Relaxed structures: TaF4

Biaxial strain was applied to TaF4 in the (001) plane. Positive strain is tensile. The atoms and the rest of the lattice relaxed, so that the only stress is the imposed one.

TaF4 (I4/mmm), relaxed in rVV10 (our DFT code):
{"group": "I4/mmm", "cell": {"a": 4.103, "c": 7.867}, "sites": [["F", "4c", 0, 0.5, 0], ["F", "4e", 0, 0, 0.2433], ["Ta", "2a", 0, 0, 0]]}

TaF4 (I4/mmm), relaxed in LDA (VASP):
{"group": "I4/mmm", "cell": {"a": 3.997, "c": 7.515}, "sites": [["F", "4c", 0, 0.5, 0], ["F", "4e", 0, 0, 0.2524], ["Ta", "2a", 0, 0, 0]]}

TaF4 (I4/mmm), relaxed in vdW-DF3-opt1 (Quantum ESPRESSO):
{"group": "I4/mmm", "cell": {"a": 4.051, "c": 7.784}, "sites": [["F", "4c", 0, 0.5, 0], ["F", "4e", 0, 0, 0.2444], ["Ta", "2a", 0, 0, 0]]}

TaF4 (I4/mmm), relaxed in r2SCAN+rVV10+SOC (our DFT code):
{"group": "I4/mmm", "cell": {"a": 4.054, "c": 7.741}, "sites": [["F", "4c", 0, 0.5, 0], ["F", "4e", 0, 0, 0.2436], ["Ta", "2a", 0, 0, 0]]}

TaF4 (I4/mmm), -1% biaxial strain in the (001) plane, relaxed in r2SCAN+D3(BJ) (our DFT code):
{"group": "I4/mmm", "cell": {"a": 4.024, "c": 7.872}, "sites": [["F", "4c", 0, 0.5, 0], ["F", "4e", 0, 0, 0.2395], ["Ta", "2a", 0, 0, 0]]}

TaF4 (I4/mmm), -1% biaxial strain in the (001) plane, relaxed in rVV10 (our DFT code):
{"group": "I4/mmm", "cell": {"a": 4.062, "c": 7.86}, "sites": [["F", "4c", 0, 0.5, 0], ["F", "4e", 0, 0, 0.2442], ["Ta", "2a", 0, 0, 0]]}

TaF4 (I4/mmm), -1% biaxial strain in the (001) plane, relaxed in LDA (VASP):
{"group": "I4/mmm", "cell": {"a": 3.957, "c": 7.519}, "sites": [["F", "4c", 0, 0.5, 0], ["F", "4e", 0, 0, 0.2529], ["Ta", "2a", 0, 0, 0]]}

TaF4 (I4/mmm), -1% biaxial strain in the (001) plane, relaxed in vdW-DF3-opt1 (Quantum ESPRESSO):
{"group": "I4/mmm", "cell": {"a": 4.01, "c": 7.775}, "sites": [["F", "4c", 0, 0.5, 0], ["F", "4e", 0, 0, 0.2452], ["Ta", "2a", 0, 0, 0]]}

TaF4 (I4/mmm), -1% biaxial strain in the (001) plane, relaxed in r2SCAN+rVV10+SOC (our DFT code):
{"group": "I4/mmm", "cell": {"a": 4.014, "c": 7.735}, "sites": [["F", "4c", 0, 0.5, 0], ["F", "4e", 0, 0, 0.2443], ["Ta", "2a", 0, 0, 0]]}

TaF4 (I4/mmm), -1% biaxial strain in the (001) plane, relaxed in HSE06+D3(BJ) (our DFT code):
{"group": "I4/mmm", "cell": {"a": 4.021, "c": 8.104}, "sites": [["F", "4c", 0, 0.5, 0], ["F", "4e", 0, 0, 0.2315], ["Ta", "2a", 0, 0, 0]]}

TaF4 (I4/mmm), -2% biaxial strain in the (001) plane, relaxed in r2SCAN+D3(BJ) (our DFT code):
{"group": "I4/mmm", "cell": {"a": 3.984, "c": 7.845}, "sites": [["F", "4c", 0, 0.5, 0], ["F", "4e", 0, 0, 0.241], ["Ta", "2a", 0, 0, 0]]}

TaF4 (I4/mmm), -2% biaxial strain in the (001) plane, relaxed in rVV10 (our DFT code):
{"group": "I4/mmm", "cell": {"a": 4.021, "c": 7.855}, "sites": [["F", "4c", 0, 0.5, 0], ["F", "4e", 0, 0, 0.245], ["Ta", "2a", 0, 0, 0]]}

TaF4 (I4/mmm), -2% biaxial strain in the (001) plane, relaxed in LDA (VASP):
{"group": "I4/mmm", "cell": {"a": 3.917, "c": 7.522}, "sites": [["F", "4c", 0, 0.5, 0], ["F", "4e", 0, 0, 0.2534], ["Ta", "2a", 0, 0, 0]]}

TaF4 (I4/mmm), -2% biaxial strain in the (001) plane, relaxed in vdW-DF3-opt1 (Quantum ESPRESSO):
{"group": "I4/mmm", "cell": {"a": 3.97, "c": 7.769}, "sites": [["F", "4c", 0, 0.5, 0], ["F", "4e", 0, 0, 0.2459], ["Ta", "2a", 0, 0, 0]]}

TaF4 (I4/mmm), -2% biaxial strain in the (001) plane, relaxed in r2SCAN+rVV10+SOC (our DFT code):
{"group": "I4/mmm", "cell": {"a": 3.973, "c": 7.728}, "sites": [["F", "4c", 0, 0.5, 0], ["F", "4e", 0, 0, 0.2452], ["Ta", "2a", 0, 0, 0]]}

TaF4 (I4/mmm), -2% biaxial strain in the (001) plane, relaxed in HSE06+D3(BJ) (our DFT code):
{"group": "I4/mmm", "cell": {"a": 3.981, "c": 8.103}, "sites": [["F", "4c", 0, 0.5, 0], ["F", "4e", 0, 0, 0.2318], ["Ta", "2a", 0, 0, 0]]}

TaF4 (I4/mmm), -3% biaxial strain in the (001) plane, relaxed in r2SCAN+D3(BJ) (our DFT code) (doubtful):
{"group": "I4/mmm", "cell": {"a": 3.943, "c": 7.815}, "sites": [["F", "4c", 0, 0.5, 0], ["F", "4e", 0, 0, 0.2427], ["Ta", "2a", 0, 0, 0]]}

TaF4 (I4/mmm), -3% biaxial strain in the (001) plane, relaxed in rVV10 (our DFT code):
{"group": "I4/mmm", "cell": {"a": 3.98, "c": 7.851}, "sites": [["F", "4c", 0, 0.5, 0], ["F", "4e", 0, 0, 0.2457], ["Ta", "2a", 0, 0, 0]]}

TaF4 (I4/mmm), -3% biaxial strain in the (001) plane, relaxed in LDA (VASP):
{"group": "I4/mmm", "cell": {"a": 3.877, "c": 7.524}, "sites": [["F", "4c", 0, 0.5, 0], ["F", "4e", 0, 0, 0.2539], ["Ta", "2a", 0, 0, 0]]}

TaF4 (I4/mmm), -3% biaxial strain in the (001) plane, relaxed in vdW-DF3-opt1 (Quantum ESPRESSO):
{"group": "I4/mmm", "cell": {"a": 3.929, "c": 7.762}, "sites": [["F", "4c", 0, 0.5, 0], ["F", "4e", 0, 0, 0.2467], ["Ta", "2a", 0, 0, 0]]}

TaF4 (I4/mmm), -3% biaxial strain in the (001) plane, relaxed in r2SCAN+rVV10+SOC (our DFT code):
{"group": "I4/mmm", "cell": {"a": 3.933, "c": 7.72}, "sites": [["F", "4c", 0, 0.5, 0], ["F", "4e", 0, 0, 0.2461], ["Ta", "2a", 0, 0, 0]]}

TaF4 (I4/mmm), -3% biaxial strain in the (001) plane, relaxed in HSE06+D3(BJ) (our DFT code):
{"group": "I4/mmm", "cell": {"a": 3.94, "c": 8.097}, "sites": [["F", "4c", 0, 0.5, 0], ["F", "4e", 0, 0, 0.2323], ["Ta", "2a", 0, 0, 0]]}

TaF4 (I4/mmm), -3% biaxial strain in the (001) plane, other dimensions held, relaxed in r2SCAN+D3(BJ) (our DFT code):
{"group": "I4/mmm", "cell": {"a": 3.943, "c": 7.885}, "sites": [["F", "4c", 0, 0.5, 0], ["F", "4e", 0, 0, 0.2405], ["Ta", "2a", 0, 0, 0]]}

TaF4 (I4/mmm), -3% biaxial strain in the (001) plane, other dimensions held, relaxed in rVV10 (our DFT code):
{"group": "I4/mmm", "cell": {"a": 3.98, "c": 7.865}, "sites": [["F", "4c", 0, 0.5, 0], ["F", "4e", 0, 0, 0.2452], ["Ta", "2a", 0, 0, 0]]}

TaF4 (I4/mmm), -3% biaxial strain in the (001) plane, other dimensions held, relaxed in LDA (VASP):
{"group": "I4/mmm", "cell": {"a": 3.877, "c": 7.515}, "sites": [["F", "4c", 0, 0.5, 0], ["F", "4e", 0, 0, 0.2542], ["Ta", "2a", 0, 0, 0]]}

TaF4 (I4/mmm), -3% biaxial strain in the (001) plane, other dimensions held, relaxed in vdW-DF3-opt1 (Quantum ESPRESSO):
{"group": "I4/mmm", "cell": {"a": 3.929, "c": 7.784}, "sites": [["F", "4c", 0, 0.5, 0], ["F", "4e", 0, 0, 0.246], ["Ta", "2a", 0, 0, 0]]}

TaF4 (I4/mmm), -3% biaxial strain in the (001) plane, other dimensions held, relaxed in r2SCAN+rVV10+SOC (our DFT code):
{"group": "I4/mmm", "cell": {"a": 3.933, "c": 7.741}, "sites": [["F", "4c", 0, 0.5, 0], ["F", "4e", 0, 0, 0.2455], ["Ta", "2a", 0, 0, 0]]}

TaF4 (I4/mmm), -3% biaxial strain in the (001) plane, other dimensions held, relaxed in HSE06+D3(BJ) (our DFT code):
{"group": "I4/mmm", "cell": {"a": 3.94, "c": 8.106}, "sites": [["F", "4c", 0, 0.5, 0], ["F", "4e", 0, 0, 0.232], ["Ta", "2a", 0, 0, 0]]}
